Eu6Zn15Al8Si (Fm-3m)

The starting structure is that of Er6Zn23Ge (Fm-3m), with Er replaced by Eu, Ge replaced by Si, and the Zn on one of its sites replaced by Al.

VASP relaxed the atoms and the lattice in PBE+U, with PBE PAW potentials (Al, Si, Zn, Eu), a 520 eV cutoff, Gaussian smearing of 0.1 eV, U = 6 eV on Eu f and 4×4×4 k-points along the computed cell's own vectors. The spins are collinear and spin–orbit coupling is left out, so no moment has an orbital part. An atom's moment is the part within a sphere round it, so the atoms' moments needn't add up to the cell's. In a test, a search of spin orders like the one below ended with antiparallel spins for three in four known antiferromagnets, and with parallel ones for seven in eight ferromagnets.

Computing times, on virtual CPUs of a shared Intel Xeon server
Method | k-points | Work | Runs | Total CPU time
PBE+U (VASP) | 4×4×4 | 1 cell of 30 atoms, relaxed | 7 | 73 h
A total includes any relaxation, mostly from another method's geometry, and further runs for band edges, spin states, other properties or references, whose cells and meshes can differ.

The PBE+U formation energy is against the pure elements, each relaxed by the same method, and has no fitted corrections. In a test on known compounds, such values lay typically 0.05 eV per atom from measured enthalpies, and over 0.18 in one case of ten. It doesn't show whether the crystal is stable against other compounds.

Net spin moment of the 30-atom cell: PBE+U gives 0.00 μB
Formation energy: PBE+U gives −0.158 eV/atom
Volume: PBE+U gives 19.70 Å³ per atom

In PBE+U the state given has antiparallel spins that cancel, and no gap or one of under 0.1 eV. Its spins started with sizes of 7 μB on Eu. The crystal was first relaxed from a start with parallel spins, and two other patterns of signs were then tried at that geometry. The lower lay 4 meV per atom of Eu below the first state, so it was relaxed in its turn and is the one given. The first had parallel spins, with a net moment of 43.25 μB for this cell. So small a difference leaves the true order open. The relaxation kept the symmetry of the atoms and their starting spins. Any distortions of under 0.02 Å were then averaged out.

The crystal is cubic (Fm-3m). Its 30-atom cell in extended XYZ format, in Å:
30
Lattice="0 6.661 6.661 6.661 0 6.661 6.661 6.661 0" pbc="T T T"
Al 8.395 8.395 11.588
Al 8.395 11.588 8.395
Al 11.588 8.395 8.395
Al 11.588 11.588 11.588
Al 4.927 4.927 1.734
Al 4.927 1.734 4.927
Al 1.734 4.927 4.927
Al 1.734 1.734 1.734
Si 6.661 6.661 6.661
Zn 3.33 3.33 0
Zn 3.33 6.661 3.33
Zn 6.661 3.33 3.33
Zn 3.33 3.33 6.661
Zn 3.33 0 3.33
Zn 0 3.33 3.33
Zn 0 0 0
Zn 11.031 11.031 8.952
Zn 11.031 8.952 11.031
Zn 8.952 11.031 11.031
Zn 8.952 8.952 8.952
Zn 2.291 2.291 4.37
Zn 2.291 4.37 2.291
Zn 4.37 2.291 2.291
Zn 4.37 4.37 4.37
Eu 6.661 6.661 9.582
Eu 6.661 3.74 6.661
Eu 3.74 6.661 6.661
Eu 6.661 6.661 3.74
Eu 6.661 9.582 6.661
Eu 9.582 6.661 6.661

Spin moments in μB, in the same order of atoms:
PBE+U: 0.00 0.00 0.00 0.00 0.00 0.00 0.00 0.00 0.00 0.00 0.00 0.00 0.00 0.00 0.00 0.00 0.00 0.00 0.00 0.00 0.00 0.00 0.00 0.00 6.71 6.70 −6.71 6.71 −6.70 −6.71